Relaxed structures: GeSi2N4

In GeSi2N4, every Ge atom was replaced by Zr, Hf or Pb. Each began in the structure of GeSi2N4, and the atoms and the lattice relaxed within its symmetry.

HfSi2N4 (Pm), relaxed in PBEsol (VASP):
{"group": "Pm", "cell": {"a": 7.748, "b": 3.06, "c": 7.807, "beta": 114.28}, "sites": [["Hf", "1a", 0.5874, 0, 0.7672], ["Hf", "1b", 0.8496, 0.5, 0.5698], ["N", "1a", 0.2996, 0, 0.6602], ["N", "1a", 0.3187, 0, 0.2938], ["N", "1a", 0.7584, 0, 0.0536], ["N", "1a", 0.9876, 0, 0.7267], ["N", "1b", 0.0263, 0.5, 0.3606], ["N", "1b", 0.3067, 0.5, 0.9754], ["N", "1b", 0.6296, 0.5, 0.6374], ["N", "1b", 0.6456, 0.5, 0.294], ["Si", "1a", 0.1718, 0, 0.4189], ["Si", "1a", 0.2283, 0, 0.8436], ["Si", "1b", 0.4033, 0.5, 0.2258], ["Si", "1b", 0.787, 0.5, 0.1729]]}

ZrSi2N4 (Pm), held on the lattice of GeSi2N4, relaxed in PBEsol (VASP):
{"group": "Pm", "cell": {"a": 7.76, "b": 2.966, "c": 7.766, "beta": 119.82}, "sites": [["N", "1a", 0.2992, 0, 0.278], ["N", "1a", 0.3854, 0, 0.7203], ["N", "1a", 0.7901, 0, 0.0126], ["N", "1a", 0.9933, 0, 0.6789], ["N", "1b", 0.3219, 0.5, 0.9856], ["N", "1b", 0.637, 0.5, 0.3396], ["N", "1b", 0.6804, 0.5, 0.6759], ["N", "1b", 0.9576, 0.5, 0.3756], ["Si", "1a", 0.2492, 0, 0.8421], ["Si", "1a", 0.6295, 0, 0.7549], ["Si", "1b", 0.3891, 0.5, 0.242], ["Si", "1b", 0.845, 0.5, 0.5699], ["Zr", "1a", 0.14, 0, 0.4236], ["Zr", "1b", 0.6824, 0.5, 0.101]]}
